Crystal record: Co2Rh3Al4 (Pmmm)

Co2Rh3Al4 was modelled from Co2Cu3Al4 (Pmmm; itself made from Al2Cu by substitution) by replacing Cu by Rh.

PBEsol: plane-wave DFT (VASP), gave the structure
PET-OMat-S: machine-learned potential, relaxed for itself
r2SCAN: meta-GGA DFT (VASP), at the PBEsol geometry

Computing times, on virtual CPUs of a shared Intel Xeon server
Method | k-points | One run
PBEsol (VASP) | 8×8×4 | not given
r2SCAN (VASP) | 8×8×4 | not given
PET-OMat-S | n/a | under 1 s on 1 CPU
PBEsol+DMFT (w2dynamics) | 8×8×4 | 23 min on 8 CPUs
One run is the wall time to compute the 9-atom cell from scratch, at fixed geometry with those k-points, plus any analysis of its bands, orbitals and charges, which differs between methods. DMFT's k-points and times are for primitive cells, which can have fewer atoms, and one run covers its bands and all the iterations of its loop.

A machine-learned potential finds that this structure, once disturbed, distorts and gains at least 93 meV per atom. The density of states is a broadened average over interpolated bands, and can be 20% or more from the value at the Fermi level itself. The spins were started parallel, and another order may lie lower.

Orthorhombic, Pmmm (No. 47), with a = 4.144 Å, b = 4.181 Å, c = 8.253 Å
Al 2s (1/2, 0, 0.166), 1d (1/2, 0, 1/2), 1g (0, 1/2, 1/2)
Co 2r (0, 1/2, 0.148)
Rh 2q (0, 0, 0.332), 1a (0, 0, 0)

Property | PBEsol | PET-OMat-S | r2SCAN
Formation energy (eV/atom) | −0.264 | −0.306 | n/a
Spin moment per atom (μB) | 0.41 | n/a | 0.52
Volume per atom (Å³) | 15.89 | 16.43 | n/a
Density of states at E_F (states/eV per atom) | 0.70 | n/a | 0.48

It has no band gap in PBEsol, and the states at the Fermi level are mainly Co d and Rh d. Dynamical mean-field theory (PBEsol+DMFT in w2dynamics; U = 7.3 eV and J = 0.88 eV on Co d; U = 4.5 eV and J = 0.67 eV on Rh d) describes the paramagnet at 600 K. Such results depend on U and J. The paramagnet is a bad metal, in which d electrons of Co scatter too strongly to form quasiparticles, so it has no mass enhancement. It has unscreened d moments of up to 1.8 μB.

At 0 K, PET-OMat-S finds it unstable, with imaginary vibration at the zone centre (down to 57i cm⁻¹).